Relaxed structures: SnC

One point defect at a time was put into strained SnC: Sn vacancy (site 1 of 2); Sn vacancy (site 2 of 2). The perfect cell has 32 atoms. Its lattice was held, and the atoms relaxed.

SnC (P63mc), under +0.8% of biaxial strain in the (0001) plane, relaxed in PBEsol:
{"group": "P6_3mc", "cell": {"a": 3.585, "c": 11.594}, "sites": [["C", "2a", 0, 0, 0.5], ["C", "2b", "1/3", "2/3", 0.7504], ["Sn", "2a", 0, 0, 0.3118], ["Sn", "2b", "1/3", "2/3", 0.5618]]}

A neutral Sn vacancy (site 1 of 2) in SnC (P63mc), under +0.8% of biaxial strain in the (0001) plane, 32-atom cell, spin-polarized, relaxed in PBEsol:
{"group": "P3m1", "cell": {"a": 7.169, "c": 11.594}, "sites": [["C", "1a", 0, 0, 0.7352], ["C", "1b", "1/3", "2/3", 0.2552], ["C", "1c", "2/3", "1/3", 0.0004], ["C", "1c", "2/3", "1/3", 0.4983], ["C", "3d", 0.1664, 0.3328, 0.5009], ["C", "3d", 0.1845, 0.369, 0.0045], ["C", "3d", 0.3329, 0.1664, 0.2493], ["C", "3d", 0.5007, 0.0014, 0.748], ["Sn", "1b", "1/3", "2/3", 0.4416], ["Sn", "1c", "2/3", "1/3", 0.1885], ["Sn", "1c", "2/3", "1/3", 0.6858], ["Sn", "3d", 0.1666, 0.3332, 0.6904], ["Sn", "3d", 0.1675, 0.335, 0.1883], ["Sn", "3d", 0.3324, 0.1662, 0.4385], ["Sn", "3d", 0.5024, 0.0049, 0.935]]}

A neutral Sn vacancy (site 2 of 2) in SnC (P63mc), under +0.8% of biaxial strain in the (0001) plane, 32-atom cell, spin-polarized, relaxed in PBEsol:
{"group": "P3m1", "cell": {"a": 7.169, "c": 11.594}, "sites": [["C", "1a", 0, 0, 0.4843], ["C", "1a", 0, 0, 0.9983], ["C", "1b", "1/3", "2/3", 0.7507], ["C", "1c", "2/3", "1/3", 0.25], ["C", "3d", 0.0009, 0.5005, 0.4983], ["C", "3d", 0.001, 0.5005, 0.0022], ["C", "3d", 0.1667, 0.3333, 0.2492], ["C", "3d", 0.3724, 0.1862, 0.7549], ["Sn", "1a", 0, 0, 0.1888], ["Sn", "1b", "1/3", "2/3", 0.9402], ["Sn", "1c", "2/3", "1/3", 0.4384], ["Sn", "3d", 0.0004, 0.5002, 0.1894], ["Sn", "3d", 0.0051, 0.5025, 0.6849], ["Sn", "3d", 0.1664, 0.3328, 0.4388], ["Sn", "3d", 0.3359, 0.168, 0.9386]]}
